Relaxed structures: Ba2GeO2S2

In Ba2GeO2S2, every Ge atom was replaced by Si, Ti, Sn or Pb. Each began in the structure of Ba2GeO2S2, and the atoms and the lattice relaxed within its symmetry.

Ba2GeO2S2 (P21/m), relaxed in r2SCAN (VASP):
{"group": "P2_1/m", "cell": {"a": 6.651, "b": 6.208, "c": 8.016, "beta": 107.87}, "sites": [["Ba", "2e", 0.1872, 0.75, 0.035], ["Ba", "2e", 0.2077, 0.75, 0.5512], ["Ge", "2e", 0.2288, 0.25, 0.8022], ["O", "4f", 0.0547, 0.0247, 0.754], ["S", "2e", 0.3801, 0.25, 0.0869], ["S", "2e", 0.4042, 0.25, 0.6116]]}

Ba2GeO2S2 (P21/m), relaxed in PBEsol (VASP):
{"group": "P2_1/m", "cell": {"a": 6.574, "b": 6.117, "c": 7.927, "beta": 107.89}, "sites": [["Ba", "2e", 0.1886, 0.75, 0.0374], ["Ba", "2e", 0.2062, 0.75, 0.5511], ["Ge", "2e", 0.231, 0.25, 0.8035], ["O", "4f", 0.053, 0.0217, 0.755], ["S", "2e", 0.3846, 0.25, 0.0916], ["S", "2e", 0.4046, 0.25, 0.6078]]}

Ba2SiO2S2 (P21/m), relaxed in PBEsol (VASP):
{"group": "P2_1/m", "cell": {"a": 6.485, "b": 6.061, "c": 7.987, "beta": 108.37}, "sites": [["Ba", "2e", 0.1899, 0.75, 0.0281], ["Ba", "2e", 0.2237, 0.75, 0.5545], ["O", "4f", 0.0583, 0.0298, 0.7481], ["S", "2e", 0.3694, 0.25, 0.0731], ["S", "2e", 0.4094, 0.25, 0.6252], ["Si", "2e", 0.2139, 0.25, 0.7949]]}

Ba2TiO2S2 (P21/m), relaxed in PBEsol (VASP):
{"group": "P2_1/m", "cell": {"a": 6.428, "b": 5.866, "c": 8.514, "beta": 98.92}, "sites": [["Ba", "2e", 0.1925, 0.25, 0.1138], ["Ba", "2e", 0.276, 0.75, 0.5576], ["O", "4f", 0.4107, 0.5145, 0.3209], ["S", "2e", 0.1309, 0.25, 0.716], ["S", "2e", 0.3156, 0.75, 0.9676], ["Ti", "2e", 0.4973, 0.25, 0.778]]}

Ba2SnO2S2 (P21/m), relaxed in PBEsol (VASP):
{"group": "P2_1/m", "cell": {"a": 6.816, "b": 6.194, "c": 7.856, "beta": 106.62}, "sites": [["Ba", "2e", 0.1833, 0.75, 0.5477], ["Ba", "2e", 0.1833, 0.75, 0.0491], ["O", "4f", 0.055, 0.0123, 0.7696], ["S", "2e", 0.3963, 0.25, 0.5731], ["S", "2e", 0.4188, 0.25, 0.1235], ["Sn", "2e", 0.2621, 0.25, 0.8154]]}

Ba2PbO2S2 (P21/m), relaxed in PBEsol (VASP):
{"group": "P2_1/m", "cell": {"a": 6.867, "b": 6.237, "c": 7.721, "beta": 104.45}, "sites": [["Ba", "2e", 0.1684, 0.75, 0.5407], ["Ba", "2e", 0.1705, 0.75, 0.0454], ["O", "4f", 0.0559, 0.0115, 0.7753], ["Pb", "2e", 0.2849, 0.25, 0.8147], ["S", "2e", 0.3648, 0.25, 0.527], ["S", "2e", 0.4268, 0.25, 0.1387]]}

Ba2PbO2S2 (P21/m), held on the lattice of Ba2GeO2S2, relaxed in r2SCAN (VASP):
{"group": "P2_1/m", "cell": {"a": 6.649, "b": 6.207, "c": 8.02, "beta": 107.89}, "sites": [["Ba", "2e", 0.164, 0.75, 0.0402], ["Ba", "2e", 0.1747, 0.75, 0.5414], ["O", "4f", 0.0463, 0.0102, 0.7661], ["Pb", "2e", 0.281, 0.25, 0.8166], ["S", "2e", 0.3863, 0.25, 0.5565], ["S", "2e", 0.409, 0.25, 0.1336]]}

Ba2PbO2S2 (P21/m), held on the lattice of Ba2GeO2S2, relaxed in PBEsol (VASP):
{"group": "P2_1/m", "cell": {"a": 6.573, "b": 6.117, "c": 7.929, "beta": 107.9}, "sites": [["Ba", "2e", 0.1631, 0.75, 0.0411], ["Ba", "2e", 0.1728, 0.75, 0.5404], ["O", "4f", 0.0456, 0.0085, 0.7666], ["Pb", "2e", 0.2857, 0.25, 0.8171], ["S", "2e", 0.3816, 0.25, 0.5483], ["S", "2e", 0.4092, 0.25, 0.1387]]}
